Relaxed structures: PtIn2

In PtIn2, one Pt atom in 8 was replaced by Cd, Sb or Pb. All runs used one cell of 24 atoms, in which the atoms and the lattice relaxed.

Cd substituting for Pt in PtIn2 (Fm-3m), 1 in 8, relaxed in r2SCAN (VASP):
{"group": "Fm-3m", "cell": {"a": 12.915}, "sites": [["Cd", "4a", 0, 0, 0], ["In", "32f", 0.124, 0.124, 0.376], ["In", "32f", 0.1302, 0.1302, 0.1302], ["Pt", "4b", 0, 0, 0.5], ["Pt", "24d", 0, 0.25, 0.25]]}

Cd substituting for Pt in PtIn2 (Fm-3m), 1 in 8, relaxed in PBEsol (VASP):
{"group": "Fm-3m", "cell": {"a": 12.838}, "sites": [["Cd", "4a", 0, 0, 0], ["In", "32f", 0.124, 0.124, 0.376], ["In", "32f", 0.1301, 0.1301, 0.1301], ["Pt", "4b", 0, 0, 0.5], ["Pt", "24d", 0, 0.25, 0.25]]}

Sb substituting for Pt in PtIn2 (Fm-3m), 1 in 8, relaxed in r2SCAN (VASP):
{"group": "Fm-3m", "cell": {"a": 12.979}, "sites": [["In", "32f", 0.1224, 0.1224, 0.3776], ["In", "32f", 0.1353, 0.1353, 0.1353], ["Pt", "4b", 0, 0, 0.5], ["Pt", "24d", 0, 0.25, 0.25], ["Sb", "4a", 0, 0, 0]]}

Sb substituting for Pt in PtIn2 (Fm-3m), 1 in 8, relaxed in PBEsol (VASP):
{"group": "Fm-3m", "cell": {"a": 12.901}, "sites": [["In", "32f", 0.1226, 0.1226, 0.3774], ["In", "32f", 0.135, 0.135, 0.135], ["Pt", "4b", 0, 0, 0.5], ["Pt", "24d", 0, 0.25, 0.25], ["Sb", "4a", 0, 0, 0]]}

Pb substituting for Pt in PtIn2 (Fm-3m), 1 in 8, relaxed in r2SCAN (VASP):
{"group": "Fm-3m", "cell": {"a": 12.993}, "sites": [["In", "32f", 0.1228, 0.1228, 0.3772], ["In", "32f", 0.1353, 0.1353, 0.1353], ["Pb", "4a", 0, 0, 0], ["Pt", "4b", 0, 0, 0.5], ["Pt", "24d", 0, 0.25, 0.25]]}

Pb substituting for Pt in PtIn2 (Fm-3m), 1 in 8, relaxed in PBEsol (VASP):
{"group": "Fm-3m", "cell": {"a": 12.92}, "sites": [["In", "32f", 0.1229, 0.1229, 0.3771], ["In", "32f", 0.1352, 0.1352, 0.1352], ["Pb", "4a", 0, 0, 0], ["Pt", "4b", 0, 0, 0.5], ["Pt", "24d", 0, 0.25, 0.25]]}
